Relaxed structures: In2Al3N5

In In2Al3N5, one N atom in 25 (site 3 of 3) was replaced by C, O or P. All runs used one cell of 50 atoms, in which the atoms and the lattice relaxed.

C substituting for N (site 3 of 3) in In2Al3N5 (I-4m2), 1 in 25, spin-polarized, relaxed in r2SCAN:
50
Lattice="-3.2669 -6.4795 0 -6.5342 3.2399 0 -1.6336 4.8597 -11.6717" pbc="T T T"
C -8.168 0 -10.715
N -4.854 0.008 -10.661
N -8.156 3.199 -10.653
N -4.912 3.281 -10.653
N -8.215 6.472 -10.661
In -4.901 -1.62 -9.265
In -4.904 1.631 -9.262
In -8.165 4.849 -9.262
In -8.169 1.587 -9.204
In -4.9 4.893 -9.204
N -6.516 -1.623 -7.854
N -9.819 1.624 -7.854
N -6.517 1.625 -7.853
N -3.267 1.62 -7.879
N -6.551 4.855 -7.853
Al -3.272 0.005 -6.856
Al -3.262 3.235 -6.856
Al -9.813 0 -6.848
Al -6.523 0.001 -6.848
Al -6.534 3.24 -6.846
N -4.905 -3.242 -5.826
N -8.168 0 -5.841
N -4.896 0.002 -5.826
N -8.173 3.242 -5.834
N -4.896 3.238 -5.834
Al -8.163 -1.622 -4.81
Al -4.901 -1.62 -4.798
Al -8.172 1.622 -4.81
Al -4.896 1.62 -4.799
Al -1.638 1.62 -4.799
N -9.799 -1.614 -3.817
N -6.537 -1.629 -3.803
N -3.264 -1.611 -3.803
N -6.537 1.614 -3.817
N -3.267 1.62 -3.79
In -6.525 -3.242 -2.39
In -3.248 -3.235 -2.422
In -6.553 -0.004 -2.422
In -3.276 0.003 -2.39
In -6.534 3.24 -2.439
N -8.188 -3.229 -1.042
N -4.866 -3.225 -1.034
N -8.168 0 -1.011
N -4.935 -0.014 -1.034
N -1.613 -0.01 -1.042
Al -4.827 -4.859 -0.038
Al -8.151 -1.629 -0.005
Al -4.901 -1.62 -0.005
Al -1.65 -1.611 -0.005
Al -4.974 1.619 -0.038

C substituting for N (site 3 of 3) in In2Al3N5 (I-4m2), 1 in 25, spin-polarized, relaxed in PBEsol:
50
Lattice="-3.2716 -6.4878 0 -6.5434 3.244 0 -1.6359 4.8659 -11.6335" pbc="T T T"
C -8.179 0 -10.67
N -4.861 0.009 -10.622
N -8.168 3.209 -10.618
N -4.919 3.279 -10.618
N -8.226 6.479 -10.622
In -4.908 -1.622 -9.234
In -8.18 1.586 -9.181
In -4.912 1.632 -9.229
In -8.175 4.856 -9.229
In -4.906 4.902 -9.181
N -3.272 1.622 -7.858
N -6.526 -1.626 -7.834
N -9.832 1.626 -7.834
N -6.528 1.628 -7.833
N -6.559 4.86 -7.833
Al -9.825 0 -6.829
Al -6.533 0 -6.829
Al -3.277 0.004 -6.836
Al -6.543 3.244 -6.825
Al -3.267 3.24 -6.836
N -4.912 -3.246 -5.807
N -8.179 0 -5.822
N -4.903 0.002 -5.807
N -8.184 3.246 -5.815
N -4.902 3.242 -5.815
Al -8.175 -1.624 -4.792
Al -4.908 -1.622 -4.78
Al -8.184 1.624 -4.792
Al -4.903 1.622 -4.781
Al -1.641 1.622 -4.781
N -9.812 -1.616 -3.8
N -6.546 -1.631 -3.785
N -3.269 -1.612 -3.785
N -6.546 1.616 -3.8
N -3.272 1.622 -3.772
In -6.535 -3.247 -2.381
In -3.254 -3.24 -2.413
In -6.561 -0.004 -2.413
In -3.28 0.003 -2.381
In -6.543 3.244 -2.429
N -8.199 -3.234 -1.041
N -4.874 -3.23 -1.035
N -8.179 0 -1.011
N -4.941 -0.014 -1.035
N -1.616 -0.01 -1.041
Al -4.84 -4.865 -0.033
Al -8.163 -1.63 -0.006
Al -4.908 -1.622 -0.007
Al -1.652 -1.613 -0.006
Al -4.975 1.621 -0.033

O substituting for N (site 3 of 3) in In2Al3N5 (I-4m2), 1 in 25, relaxed in r2SCAN:
50
Lattice="-3.2545 -6.5033 0 -6.5085 3.2514 0 -1.627 4.8773 -11.662" pbc="T T T"
Al -9.767 3.246 -11.658
Al -6.509 3.251 -11.653
Al -3.25 3.257 -11.658
O -8.136 0 -10.796
N -4.9 0.005 -10.655
N -8.117 6.498 -10.655
N -8.14 3.214 -10.641
N -4.877 3.289 -10.641
In -4.882 -1.626 -9.26
In -4.882 1.634 -9.26
In -8.135 4.869 -9.26
In -8.136 1.624 -9.218
In -4.881 4.879 -9.218
N -6.497 -1.627 -7.856
N -9.775 1.627 -7.856
N -6.497 1.627 -7.854
N -3.254 1.626 -7.869
N -6.52 4.876 -7.854
Al -3.258 0.007 -6.851
Al -3.25 3.244 -6.851
Al -9.765 0 -6.85
Al -6.506 -0.001 -6.85
Al -6.509 3.251 -6.841
N -4.882 -3.253 -5.824
N -8.136 0 -5.829
N -4.881 0.001 -5.824
N -8.138 3.252 -5.826
N -4.879 3.251 -5.826
Al -8.134 -1.625 -4.8
Al -4.882 -1.626 -4.799
Al -8.137 1.624 -4.8
Al -4.882 1.625 -4.797
Al -1.627 1.626 -4.797
N -9.761 -1.623 -3.796
N -6.509 -1.624 -3.795
N -3.254 -1.627 -3.795
N -6.51 1.623 -3.796
N -3.254 1.626 -3.793
In -6.506 -3.249 -2.408
In -3.247 -3.249 -2.403
In -6.516 -0.003 -2.403
In -3.257 -0.003 -2.408
In -6.509 3.251 -2.415
N -8.136 -3.253 -1.013
N -4.881 -3.246 -1.008
N -8.136 0 -0.996
N -4.882 -0.006 -1.008
N -1.627 0.001 -1.013
Al -4.847 -4.875 -0.051
Al -4.916 1.623 -0.051

O substituting for N (site 3 of 3) in In2Al3N5 (I-4m2), 1 in 25, relaxed in PBEsol:
50
Lattice="-3.261 -6.5158 0 -6.5216 3.2577 0 -1.6303 4.8867 -11.6139" pbc="T T T"
Al -9.787 3.253 -11.612
Al -6.522 3.258 -11.606
Al -3.257 3.262 -11.612
O -8.152 0 -10.73
N -4.907 0.004 -10.607
N -8.156 3.224 -10.597
N -4.887 3.292 -10.597
N -8.136 6.511 -10.607
In -4.891 -1.629 -9.224
In -8.152 1.638 -9.181
In -4.891 1.635 -9.224
In -8.153 4.88 -9.224
In -4.891 4.877 -9.181
N -6.511 -1.629 -7.83
N -9.793 1.629 -7.83
N -6.511 1.629 -7.829
N -3.261 1.629 -7.841
N -6.532 4.886 -7.829
Al -9.784 0 -6.824
Al -6.52 -0.001 -6.824
Al -3.265 0.007 -6.825
Al -6.522 3.258 -6.815
Al -3.257 3.251 -6.825
N -4.891 -3.259 -5.801
N -8.152 0 -5.806
N -4.891 0.001 -5.801
N -8.155 3.258 -5.803
N -4.889 3.257 -5.803
Al -8.151 -1.628 -4.778
Al -4.891 -1.629 -4.777
Al -8.154 1.627 -4.778
Al -4.892 1.628 -4.775
Al -1.63 1.629 -4.775
N -9.781 -1.627 -3.776
N -6.522 -1.627 -3.775
N -3.261 -1.631 -3.775
N -6.523 1.626 -3.776
N -3.261 1.629 -3.775
In -6.52 -3.256 -2.398
In -3.255 -3.256 -2.392
In -6.528 -0.002 -2.392
In -3.263 -0.002 -2.398
In -6.522 3.258 -2.402
N -8.151 -3.26 -1.01
N -4.892 -3.253 -1.006
N -8.152 0 -0.996
N -4.89 -0.005 -1.006
N -1.632 0.002 -1.01
Al -4.857 -4.884 -0.048
Al -4.926 1.626 -0.048

P substituting for N (site 3 of 3) in In2Al3N5 (I-4m2), 1 in 25, relaxed in r2SCAN:
50
Lattice="-3.2896 -6.5451 0 -6.5796 3.2728 0 -1.645 4.9089 -11.693" pbc="T T T"
N -4.807 -0.026 -10.69
N -4.968 3.21 -10.674
N -8.191 3.335 -10.674
N -8.352 6.572 -10.69
P -8.224 0 -10.623
In -4.935 -1.636 -9.276
In -4.942 1.581 -9.276
In -8.217 4.965 -9.276
In -8.223 1.828 -9.102
In -4.936 4.718 -9.102
N -3.29 1.636 -7.883
N -6.531 -1.664 -7.822
N -9.917 1.665 -7.822
N -6.532 1.659 -7.817
N -6.627 4.886 -7.817
Al -9.877 0.002 -6.853
Al -6.571 -0.001 -6.853
Al -3.312 0.019 -6.84
Al -6.58 3.273 -6.808
Al -3.268 3.253 -6.84
N -8.224 0 -5.852
N -4.929 -3.28 -5.823
N -4.94 0.008 -5.823
N -8.239 3.273 -5.828
N -4.92 3.272 -5.828
Al -8.212 -1.637 -4.829
Al -4.935 -1.636 -4.816
Al -8.236 1.638 -4.829
Al -4.93 1.635 -4.812
Al -1.649 1.638 -4.812
N -6.581 -1.659 -3.825
N -9.863 -1.622 -3.848
N -3.288 -1.614 -3.825
N -6.586 1.622 -3.848
N -3.29 1.636 -3.806
In -3.256 -3.252 -2.469
In -6.613 -0.02 -2.469
In -6.58 3.273 -2.507
In -6.562 -3.284 -2.408
In -3.307 0.012 -2.408
N -4.874 -3.255 -1.072
N -8.262 -3.244 -1.086
N -4.995 -0.017 -1.072
N -1.607 -0.028 -1.086
N -8.224 0 -1.046
Al -4.665 -4.919 -0.145
Al -5.204 1.647 -0.145
Al -8.151 -1.63 -0.017
Al -4.935 -1.636 -0.001
Al -1.718 -1.643 -0.017

P substituting for N (site 3 of 3) in In2Al3N5 (I-4m2), 1 in 25, relaxed in PBEsol:
50
Lattice="-3.2947 -6.5546 0 -6.5897 3.2775 0 -1.6475 4.9161 -11.6479" pbc="T T T"
P -8.237 0 -10.592
N -4.813 -0.026 -10.642
N -4.976 3.217 -10.627
N -8.203 3.338 -10.627
N -8.367 6.581 -10.642
In -4.942 -1.639 -9.238
In -4.95 1.585 -9.239
In -8.23 4.97 -9.239
In -8.236 1.826 -9.068
In -4.944 4.729 -9.068
N -3.295 1.639 -7.857
N -6.541 -1.666 -7.795
N -9.933 1.666 -7.795
N -6.542 1.661 -7.791
N -6.637 4.894 -7.791
Al -9.892 0.002 -6.829
Al -6.582 -0.001 -6.829
Al -3.316 0.02 -6.816
Al -6.59 3.278 -6.783
Al -3.273 3.257 -6.816
N -4.936 -3.285 -5.8
N -8.237 0 -5.83
N -4.948 0.008 -5.8
N -8.252 3.278 -5.806
N -4.927 3.277 -5.806
Al -8.225 -1.64 -4.809
Al -4.942 -1.639 -4.795
Al -8.25 1.64 -4.809
Al -4.937 1.637 -4.791
Al -1.652 1.64 -4.791
N -6.591 -1.663 -3.806
N -9.878 -1.623 -3.831
N -3.293 -1.614 -3.806
N -6.596 1.624 -3.831
N -3.295 1.639 -3.786
In -3.26 -3.256 -2.46
In -6.624 -0.021 -2.46
In -6.59 3.278 -2.5
In -6.572 -3.29 -2.396
In -3.312 0.013 -2.396
N -4.882 -3.258 -1.071
N -8.275 -3.247 -1.085
N -5.003 -0.019 -1.071
N -1.609 -0.03 -1.085
N -8.237 0 -1.043
Al -4.666 -4.926 -0.149
Al -5.218 1.649 -0.149
Al -8.162 -1.633 -0.016
Al -4.942 -1.639 0
Al -1.722 -1.644 -0.016
